Relaxed structures: Rh2NiAl

In Rh2NiAl, one Ni atom in 8 was replaced by Cu, Pt or Au. All runs used one cell of 32 atoms, in which the atoms and the lattice relaxed.

Rh2NiAl (Fm-3m), spin-polarized, relaxed in PBEsol:
{"group": "Fm-3m", "cell": {"a": 5.881}, "sites": [["Al", "4b", 0, 0, 0.5], ["Ni", "4a", 0, 0, 0], ["Rh", "8c", 0.25, 0.25, 0.25]]}

Cu substituting for Ni in Rh2NiAl (Fm-3m), 1 in 8, spin-polarized, relaxed in PBEsol:
{"group": "Fm-3m", "cell": {"a": 11.767}, "sites": [["Al", "8c", 0.25, 0.25, 0.25], ["Al", "24e", 0, 0, 0.2494], ["Cu", "4a", 0, 0, 0], ["Ni", "4b", 0, 0, 0.5], ["Ni", "24d", 0, 0.25, 0.25], ["Rh", "32f", 0.1246, 0.1246, 0.3754], ["Rh", "32f", 0.1261, 0.1261, 0.1261]]}

Cu substituting for Ni in Rh2NiAl (Fm-3m), 1 in 8, spin-polarized, relaxed in r2SCAN (doubtful):
{"group": "Fm-3m", "cell": {"a": 11.82}, "sites": [["Al", "8c", 0.25, 0.25, 0.25], ["Al", "24e", 0, 0, 0.2487], ["Cu", "4a", 0, 0, 0], ["Ni", "4b", 0, 0, 0.5], ["Ni", "24d", 0, 0.25, 0.25], ["Rh", "32f", 0.1245, 0.1245, 0.3755], ["Rh", "32f", 0.1263, 0.1263, 0.1263]]}

Pt substituting for Ni in Rh2NiAl (Fm-3m), 1 in 8, spin-polarized, relaxed in PBEsol:
{"group": "Fm-3m", "cell": {"a": 11.821}, "sites": [["Al", "8c", 0.25, 0.25, 0.25], ["Al", "24e", 0, 0, 0.249], ["Ni", "4b", 0, 0, 0.5], ["Ni", "24d", 0, 0.25, 0.25], ["Pt", "4a", 0, 0, 0], ["Rh", "32f", 0.125, 0.125, 0.375], ["Rh", "32f", 0.1286, 0.1286, 0.1286]]}

Pt substituting for Ni in Rh2NiAl (Fm-3m), 1 in 8, spin-polarized, relaxed in r2SCAN:
{"group": "Fm-3m", "cell": {"a": 11.878}, "sites": [["Al", "8c", 0.25, 0.25, 0.25], ["Al", "24e", 0, 0, 0.248], ["Ni", "4b", 0, 0, 0.5], ["Ni", "24d", 0, 0.25, 0.25], ["Pt", "4a", 0, 0, 0], ["Rh", "32f", 0.1246, 0.1246, 0.3754], ["Rh", "32f", 0.1289, 0.1289, 0.1289]]}

Au substituting for Ni in Rh2NiAl (Fm-3m), 1 in 8, spin-polarized, relaxed in PBEsol:
{"group": "Fm-3m", "cell": {"a": 11.834}, "sites": [["Al", "8c", 0.25, 0.25, 0.25], ["Al", "24e", 0, 0, 0.2496], ["Au", "4a", 0, 0, 0], ["Ni", "4b", 0, 0, 0.5], ["Ni", "24d", 0, 0.25, 0.25], ["Rh", "32f", 0.1246, 0.1246, 0.3754], ["Rh", "32f", 0.1299, 0.1299, 0.1299]]}

Au substituting for Ni in Rh2NiAl (Fm-3m), 1 in 8, spin-polarized, relaxed in r2SCAN:
{"group": "Fm-3m", "cell": {"a": 11.89}, "sites": [["Al", "8c", 0.25, 0.25, 0.25], ["Al", "24e", 0, 0, 0.2488], ["Au", "4a", 0, 0, 0], ["Ni", "4b", 0, 0, 0.5], ["Ni", "24d", 0, 0.25, 0.25], ["Rh", "32f", 0.1243, 0.1243, 0.3757], ["Rh", "32f", 0.13, 0.13, 0.13]]}
